Trigonal InGa6P3Sb4 from first principles

The starting structure is that of GaSb (F-43m), with 3/7 of the Sb replaced by P and 1/7 of the Ga replaced by In in one ordered arrangement.

We optimised the atoms and lattice with plane-wave r2SCAN in VASP, keeping the symmetry. For comparison we relaxed it with PBEsol (VASP), the machine-learned potential PET-OMat-S and N12 (VASP).

Computing times, on virtual CPUs of a shared Intel Xeon server
Method | k-points | One run
r2SCAN (VASP) | 6×6×6 | 4.1 min on 6 CPUs
PBEsol (VASP) | 6×6×6 | 2.2 min on 8 CPUs
N12 (VASP) | 6×6×6 | 5 min on 2 CPUs
PET-OMat-S | n/a | under 1 s on 1 CPU
One run is the wall time to compute the 14-atom cell from scratch, at fixed geometry with those k-points, plus any analysis of its bands, orbitals and charges, which differs between methods.

The formation energy's elemental references include orthorhombic P. N12 is a nonseparable gradient functional of the Minnesota family, fitted to molecules and solids.

The crystal is trigonal (R3m). Its primitive cell in extended XYZ format, in Å:
14
Lattice="4.1743 0 0 -2.0872 -3.6151 0 0 2.4101 -24.0131" pbc="T T T"
P 0 -2.41 -4.509
P 0 0 -7.567
P 2.087 -1.205 -21.402
Ga 2.087 -1.205 -3.86
Ga 0 -2.41 -6.885
Ga 0 0 -9.925
Ga 2.087 -1.205 -13.522
Ga 2.087 1.205 -17.117
Ga 0 0 -20.73
In 2.087 -1.205 -23.938
Sb 2.087 -1.205 -1.201
Sb 2.087 -1.205 -10.886
Sb 2.087 1.205 -14.478
Sb 0 0 -18.074

In has 1 P at 2.54 and 3 Sb at 2.73 Å.

Method | Formation energy (eV/atom) | Volume per atom (Å³) | Bulk modulus (GPa)
r2SCAN | −0.232 | 25.88 | n/a
PBEsol | −0.124 | 25.63 | n/a
PET-OMat-S | −0.150 | 26.81 | 50
N12 | −0.132 | 25.44 | n/a

It has no band gap in r2SCAN.

At 0 K, PET-OMat-S finds no imaginary vibration in a supercell of 56 atoms.